Computed properties of MnTe2 (Fd-3m)

MnTe2 was built from MnS2 (Fd-3m) by replacing S by Te.

Method
The geometry is from PBE (420 eV cutoff) under symmetry constraints. Single-point runs followed with r2SCAN. Values from the machine-learned potential PET-OMat-S follow a separate relaxation.

Computing times, on virtual CPUs of a shared Intel Xeon (Granite Rapids) server
Method | k-points | One run
PBE | 6×6×6 | 1.9 min on 2 CPUs
r2SCAN | 6×6×6 | 2.4 min on 4 CPUs
HSE06 | 3×3×3 | 4.9 min on 4 CPUs
PET-OMat-S | n/a | under 1 s on 1 CPU
One run is the wall time to compute the 12-atom cell from scratch, at fixed geometry with those k-points, plus any analysis of its bands, orbitals and charges, which differs between methods.

The density of states is a broadened average over interpolated bands, and can be 20% or more from the value at the Fermi level itself. The formation energy's elemental references include antiferromagnetic fcc Mn. Bulk MnTe2 was computed with parallel spins. At its relaxed geometry under PBE, the lower of two antiparallel starts ends about 25 meV per magnetic atom higher, and no other order was tried.

Structure
Cubic, Fd-3m (No. 227, origin choice 1), with a = 10.922 Å
Te 32e (0.1213, 0.1213, 0.3787)
Mn 16d (0.1250, 0.1250, 0.6250)

Stability
At 0 K, PBE finds no imaginary vibration at the zone centre.

Properties
Formation energy (eV/atom): PBE gives −0.221, PET-OMat-S gives −0.239
Spin moment per atom (μB): PBE gives 0.99, r2SCAN gives 1.03
Volume per atom (Å³): PBE gives 27.14, PET-OMat-S gives 27.24
Bulk modulus (GPa): PBE gives 25, PET-OMat-S gives 16
Density of states within 0.4 eV of E_F (states/eV per atom): PBE gives 0.52, r2SCAN gives 0.37
Shear modulus (GPa): PBE gives 13, PET-OMat-S gives 8
Highest phonon at Γ (cm⁻¹): PBE gives 229, PET-OMat-S gives 226

It has no band gap in PBE, and the states at the Fermi level are mainly Te p and Mn d.